Relaxed structures: SiGe

The crystal structure of SiGe was changed from Pmma to zinc blende or wurtzite. The composition was held, and the atoms and the lattice relaxed within each structure's symmetry.

SiGe (Pmma), relaxed in PBE (VASP):
{"group": "Pmma", "cell": {"a": 3.965, "b": 3.975, "c": 5.613}, "sites": [["Ge", "2f", 0.25, 0.5, 0.3682], ["Si", "2e", 0.25, 0, 0.1185]]}
